Relaxed structures: Cu3PSe4

A uniaxial stress strained Cu3PSe4 along [100]. Positive strain is tensile. The atoms and the rest of the lattice relaxed, so that the only stress is the imposed one.

Cu3PSe4 (Pmn21), +1% uniaxial strain along [100], relaxed in r2SCAN (VASP):
{"group": "Pmn2_1", "cell": {"a": 7.751, "b": 6.639, "c": 6.368}, "sites": [["Cu", "2a", 0, 0.8463, 0.003], ["Cu", "4b", 0.2469, 0.6755, 0.5117], ["P", "2a", 0, 0.1721, 0.5036], ["Se", "2a", 0, 0.1805, 0.8602], ["Se", "2a", 0, 0.8526, 0.381], ["Se", "4b", 0.2416, 0.3341, 0.3857]]}

Cu3PSe4 (Pmn21), +1% uniaxial strain along [100], relaxed in PBEsol (VASP):
{"group": "Pmn2_1", "cell": {"a": 7.708, "b": 6.594, "c": 6.325}, "sites": [["Cu", "2a", 0, 0.8457, 0.0018], ["Cu", "4b", 0.2468, 0.6771, 0.5121], ["P", "2a", 0, 0.1719, 0.5031], ["Se", "2a", 0, 0.1804, 0.8643], ["Se", "2a", 0, 0.8487, 0.3787], ["Se", "4b", 0.2446, 0.3363, 0.3853]]}

Cu3PSe4 (Pmn21), +2% uniaxial strain along [100], relaxed in r2SCAN (VASP):
{"group": "Pmn2_1", "cell": {"a": 7.828, "b": 6.611, "c": 6.357}, "sites": [["Cu", "2a", 0, 0.8466, 0.0033], ["Cu", "4b", 0.2471, 0.6765, 0.5109], ["P", "2a", 0, 0.172, 0.5033], ["Se", "2a", 0, 0.1823, 0.8607], ["Se", "2a", 0, 0.8506, 0.3818], ["Se", "4b", 0.2408, 0.3328, 0.3858]]}

Cu3PSe4 (Pmn21), +2% uniaxial strain along [100], relaxed in PBEsol (VASP):
{"group": "Pmn2_1", "cell": {"a": 7.785, "b": 6.564, "c": 6.314}, "sites": [["Cu", "2a", 0, 0.8459, 0.0023], ["Cu", "4b", 0.2471, 0.6775, 0.5111], ["P", "2a", 0, 0.1717, 0.5028], ["Se", "2a", 0, 0.1822, 0.8649], ["Se", "2a", 0, 0.8463, 0.3799], ["Se", "4b", 0.2441, 0.3346, 0.3853]]}

Cu3PSe4 (Pmn21), +3% uniaxial strain along [100], relaxed in r2SCAN (VASP):
{"group": "Pmn2_1", "cell": {"a": 7.905, "b": 6.582, "c": 6.347}, "sites": [["Cu", "2a", 0, 0.8476, 0.0044], ["Cu", "4b", 0.2478, 0.6769, 0.5099], ["P", "2a", 0, 0.1718, 0.5028], ["Se", "2a", 0, 0.1841, 0.861], ["Se", "2a", 0, 0.848, 0.3832], ["Se", "4b", 0.2401, 0.331, 0.3857]]}

Cu3PSe4 (Pmn21), +3% uniaxial strain along [100], relaxed in PBEsol (VASP):
{"group": "Pmn2_1", "cell": {"a": 7.861, "b": 6.534, "c": 6.303}, "sites": [["Cu", "2a", 0, 0.8463, 0.0032], ["Cu", "4b", 0.2477, 0.6777, 0.5101], ["P", "2a", 0, 0.1715, 0.5024], ["Se", "2a", 0, 0.184, 0.8652], ["Se", "2a", 0, 0.8437, 0.3813], ["Se", "4b", 0.2436, 0.3327, 0.3852]]}

Cu3PSe4 (Pmn21), +3% uniaxial strain along [100], other dimensions held, relaxed in r2SCAN (VASP):
{"group": "Pmn2_1", "cell": {"a": 7.905, "b": 6.667, "c": 6.376}, "sites": [["Cu", "2a", 0, 0.847, 0.0048], ["Cu", "4b", 0.2476, 0.6759, 0.5091], ["P", "2a", 0, 0.1723, 0.5032], ["Se", "2a", 0, 0.1818, 0.8612], ["Se", "2a", 0, 0.8511, 0.3837], ["Se", "4b", 0.2399, 0.3321, 0.3858]]}

Cu3PSe4 (Pmn21), +3% uniaxial strain along [100], other dimensions held, relaxed in PBEsol (VASP):
{"group": "Pmn2_1", "cell": {"a": 7.861, "b": 6.623, "c": 6.335}, "sites": [["Cu", "2a", 0, 0.8458, 0.0029], ["Cu", "4b", 0.2476, 0.6768, 0.5096], ["P", "2a", 0, 0.1717, 0.5029], ["Se", "2a", 0, 0.1816, 0.8657], ["Se", "2a", 0, 0.8466, 0.3814], ["Se", "4b", 0.2434, 0.3339, 0.3853]]}
